Magnetic moments of Ba2FeF6 (Cmce)

The starting structure is that of Ba2CuF6 (Cmce), with Cu replaced by Fe.

Method
VASP relaxed the atoms and the lattice in PBE+U, with PBE PAW potentials (F, Fe_pv, Ba_sv_GW), a 520 eV cutoff, Gaussian smearing of 0.05 eV, U = 5.3 eV on Fe d and 4×4×4 k-points along the computed cell's own vectors. r2SCAN was run once at that geometry, with no U, from the same starting spins. The spins are collinear and spin–orbit coupling is left out, so no moment has an orbital part. An atom's moment is the part within a sphere round it, so the atoms' moments needn't add up to the cell's. In a test, such moments on V to Ni lay typically 0.2 to 0.4 μB from measured ordered moments. In a test, a search of spin orders like the one below ended with antiparallel spins for three in four known antiferromagnets, and with parallel ones for seven in eight ferromagnets.

Computing times, on virtual CPUs of a shared server
Method | k-points | Work | Runs | Total CPU time
PBE+U (VASP) | 4×4×4 | 1 cell of 18 atoms, relaxed | 5 | 4.3 h
r2SCAN (VASP) | 4×4×4 | 1 cell of 18 atoms, fixed geometry | 1 | 2 h
A total includes any relaxation, mostly from another method's geometry, and further runs for band edges, spin states, other properties or references, whose cells and meshes can differ.

The PBE+U formation energy is against the pure elements, each relaxed by the same method but with no U on Fe. It includes the fitted corrections of Wang et al. (2021) that the Materials Project uses: −0.462 eV for each F and −2.256 eV for each Fe. In a test on known compounds, such values lay typically 0.05 eV per atom from measured enthalpies, and over 0.18 in one case of ten. It doesn't show whether the crystal is stable against other compounds.

Results
Net spin moment of the 18-atom cell: PBE+U gives 0.00 μB, r2SCAN gives 0.00 μB
Formation energy: PBE+U gives −3.657 eV/atom
Volume: PBE+U gives 15.97 Å³ per atom

In PBE+U the state given has antiparallel spins that cancel, and a gap at the computed k-points. Its spins started with sizes of 5 μB on Fe. The crystal was first relaxed from a start with parallel spins, and one other pattern of signs was then tried at that geometry. That lay 11 meV per atom of Fe below the first state, so it was relaxed in its turn and is the one given. The first had parallel spins, with a net moment of 8.00 μB for this cell. An order that wasn't tried may lie lower. The relaxation kept the symmetry of the atoms and their starting spins. Any distortions of under 0.02 Å were then averaged out.

Structure
The crystal is orthorhombic (Cmce). Its 18-atom cell in JSON:
{"lattice_angstrom": [[8.1603, -2.9673, 0.0], [8.1603, 2.9673, 0.0], [0.0, 0.0, 5.9347]], "species": ["F", "F", "F", "F", "F", "F", "F", "F", "F", "F", "F", "F", "Fe", "Fe", "Ba", "Ba", "Ba", "Ba"], "fractional": [[0.6212, 0.6212, 0.5], [0.8788, 0.8788, 0.0], [0.3788, 0.3788, 0.5], [0.1212, 0.1212, 0.0], [0.1832, 0.8168, 0.3168], [0.3168, 0.6832, 0.8168], [0.9981, 0.5019, 0.75], [0.5019, 0.9981, 0.25], [0.0019, 0.4981, 0.25], [0.4981, 0.0019, 0.75], [0.8168, 0.1832, 0.6832], [0.6832, 0.3168, 0.1832], [0.5, 0.5, 0.5], [0.0, 0.0, 0.0], [0.8468, 0.8468, 0.5], [0.6532, 0.6532, 0.0], [0.1532, 0.1532, 0.5], [0.3468, 0.3468, 0.0]]}

Spin moments in μB, in the same order of atoms:
PBE+U: 0.03 −0.03 0.03 −0.03 0.00 0.00 0.00 0.00 0.00 0.00 0.00 0.00 3.76 −3.76 0.00 0.00 0.00 0.00
r2SCAN: 0.05 −0.05 0.05 −0.05 0.00 0.00 0.00 0.00 0.00 0.00 0.00 0.00 3.67 −3.67 0.00 0.00 0.00 0.00